Relaxed structures: GaAlO3

Films of GaAlO3 with (010) faces were cut to different thicknesses. Each has the bulk's composition, and bare surfaces. Indices refer to the conventional cell of the ordered crystal (Cc). The in-plane lattice was held at the bulk's, and all atoms relaxed.

GaAlO3 (Cc), relaxed in r2SCAN:
{"group": "Cc", "cell": {"a": 9.835, "b": 5.595, "c": 5.001, "beta": 90.89}, "sites": [["Al", "4a", 0.3332, 0.3405, 0.4316], ["Ga", "4a", 0.1653, 0.1666, 0.9256], ["O", "4a", 0.22, 0.1283, 0.5742], ["O", "4a", 0.2849, 0.3849, 0.0904], ["O", "4a", 0.4965, 0.2698, 0.5059]]}

The (010) surface of GaAlO3 (Cc), 5.6 Å film, relaxed in r2SCAN:
20
Lattice="5.0006 -0.0034 0 -0.1455 9.8339 0 0 0 17.3139" pbc="T T F"
O 1.955 2.077 6.539
O 2.018 7.697 6.568
O 4.825 0 6.911
Al 0.433 1.567 7.023
Ga 0.441 8.273 7.009
O 2.495 4.971 7.39
Ga 2.733 3.267 7.64
Al 2.738 6.601 7.709
O 4.493 2.69 7.952
O 4.439 7.091 8.019
O 1.939 7.093 9.295
O 1.992 2.691 9.362
Al 0.238 6.603 9.605
Ga 0.232 3.269 9.674
O -0.005 4.973 9.924
Al 2.934 1.566 10.29
Ga 2.941 8.271 10.304
O 2.325 0.001 10.402
O 4.519 7.695 10.746
O 4.455 2.076 10.775

The (010) surface of GaAlO3 (Cc), 5.6 Å film, relaxed in PBEsol:
20
Lattice="5.0103 -0.0001 0 -0.1392 9.848 0 0 0 17.3139" pbc="T T F"
O 1.947 2.079 6.519
O 2.049 7.727 6.561
Ga 0.474 8.292 7.035
O 4.685 9.844 6.967
Al 0.438 1.564 7.066
O 2.494 4.984 7.345
Ga 2.72 3.28 7.619
Al 2.761 6.61 7.699
O 4.476 2.694 7.973
O 4.47 7.089 8.018
O 1.971 2.694 9.341
O 1.965 7.089 9.296
Al 0.255 6.61 9.615
Ga 0.215 3.28 9.695
O -0.011 4.984 9.968
Al 2.943 1.564 10.248
Ga 2.979 8.292 10.279
O 2.18 9.844 10.347
O 4.452 2.079 10.794
O 4.554 7.727 10.753

The (010) surface of GaAlO3 (Cc), 8.4 Å film, relaxed in r2SCAN:
30
Lattice="5.0006 -0.0034 0 -0.1455 9.8339 0 0 0 20.121" pbc="T T F"
O 2.001 2.064 6.568
O 1.992 7.657 6.55
O 4.837 0.002 6.813
Al 0.475 1.544 7.026
Ga 0.431 8.275 6.986
O 2.52 4.953 7.43
Ga 2.774 3.243 7.676
Al 2.721 6.6 7.715
O 4.554 2.685 7.973
O 4.428 7.089 8.008
O 1.912 7.05 9.296
O 2.051 2.782 9.405
Ga 0.288 3.319 9.613
Al 0.213 6.576 9.552
O 4.873 4.974 10.003
O 2.445 0.059 10.118
Ga 2.716 8.234 10.508
Al 2.786 1.658 10.569
O 4.478 7.697 10.716
O 4.485 2.131 10.825
O 2 2.173 12.113
O 1.981 7.603 12.148
Al 0.294 1.684 12.406
Ga 0.201 8.162 12.445
O 0.092 0.037 12.691
Ga 3.004 3.356 13.135
Al 2.903 6.459 13.095
O 2.264 4.921 13.308
O 4.565 2.738 13.571
O 4.428 6.979 13.553

The (010) surface of GaAlO3 (Cc), 8.4 Å film, relaxed in PBEsol:
30
Lattice="5.0103 -0.0001 0 -0.1392 9.848 0 0 0 20.121" pbc="T T F"
O 2.017 2.06 6.55
O 2.01 7.675 6.535
O 4.84 0.004 6.826
Al 0.491 1.543 7.038
Ga 0.451 8.293 6.997
O 2.511 4.962 7.409
Ga 2.778 3.252 7.663
Al 2.731 6.61 7.709
O 4.564 2.699 7.968
O 4.445 7.097 8.004
O 1.921 7.06 9.296
O 2.052 2.785 9.396
Ga 0.288 3.329 9.612
Al 0.218 6.582 9.555
O 4.868 4.984 10.021
O 2.433 0.06 10.1
Ga 2.724 8.253 10.509
Al 2.792 1.658 10.566
O 4.487 7.709 10.725
O 4.496 2.136 10.825
O 2.009 2.173 12.117
O 1.989 7.623 12.153
Al 0.296 1.686 12.412
Ga 0.203 8.176 12.458
O 0.075 0.038 12.712
Ga 3.026 3.369 13.124
Al 2.927 6.467 13.083
O 2.265 4.928 13.295
O 4.585 2.751 13.586
O 4.453 6.984 13.571

The (010) surface of GaAlO3 (Cc), 11.2 Å film, relaxed in r2SCAN:
40
Lattice="5.0006 -0.0034 0 -0.1455 9.8339 0 0 0 22.9282" pbc="T T F"
O 1.997 2.075 6.552
O 2.009 7.659 6.573
O 4.846 -0.001 6.791
Al 0.475 1.544 7.008
Ga 0.444 8.278 6.994
O 2.547 4.954 7.421
Ga 2.775 3.243 7.67
Al 2.741 6.597 7.731
O 4.548 2.666 7.97
O 4.441 7.11 8.034
O 1.934 7.035 9.316
O 2.044 2.763 9.393
Ga 0.287 3.309 9.604
Al 0.234 6.567 9.562
O 4.871 4.964 9.955
O 2.446 0.041 10.134
Ga 2.733 8.213 10.525
Al 2.776 1.652 10.565
O 4.509 7.698 10.741
O 4.484 2.103 10.814
O 1.983 2.105 12.114
O 2.009 7.7 12.187
Al 0.276 1.653 12.363
Ga 0.233 8.214 12.403
O 4.947 0.039 12.794
O 2.371 4.966 12.973
Ga 2.787 3.307 13.324
Al 2.735 6.565 13.366
O 4.545 2.761 13.535
O 4.434 7.033 13.612
O 1.94 7.111 14.894
O 2.048 2.667 14.958
Al 0.241 6.599 15.197
Ga 0.275 3.244 15.258
O 0.047 4.956 15.507
Al 2.975 1.542 15.92
Ga 2.945 8.276 15.934
O 2.346 0.001 16.137
O 4.497 2.073 16.376
O 4.509 7.657 16.355

The (010) surface of GaAlO3 (Cc), 11.2 Å film, relaxed in PBEsol:
40
Lattice="5.0103 -0.0001 0 -0.1392 9.848 0 0 0 22.9282" pbc="T T F"
O 2.012 2.071 6.532
O 2.033 7.68 6.554
O 4.849 0 6.797
Al 0.49 1.542 7.017
Ga 0.469 8.296 6.996
O 2.539 4.964 7.394
Ga 2.778 3.251 7.654
Al 2.756 6.607 7.72
O 4.556 2.678 7.964
O 4.464 7.117 8.022
O 1.95 7.043 9.313
O 2.043 2.765 9.381
Ga 0.284 3.319 9.6
Al 0.244 6.573 9.558
O 4.867 4.975 9.966
O 2.431 0.041 10.122
Ga 2.745 8.231 10.524
Al 2.779 1.653 10.562
O 4.526 7.717 10.738
O 4.491 2.109 10.812
O 1.986 2.109 12.117
O 2.02 7.717 12.19
Al 0.274 1.653 12.366
Ga 0.24 8.231 12.404
O 4.936 0.041 12.806
O 2.362 4.975 12.962
Ga 2.79 3.319 13.328
Al 2.749 6.573 13.37
O 4.548 2.765 13.547
O 4.455 7.043 13.616
O 1.958 7.117 14.906
O 2.05 2.678 14.965
Al 0.251 6.607 15.208
Ga 0.272 3.251 15.274
O 0.034 4.964 15.534
Al 2.995 1.542 15.911
Ga 2.974 8.296 15.932
O 2.344 0 16.131
O 4.517 2.071 16.396
O 4.538 7.68 16.374
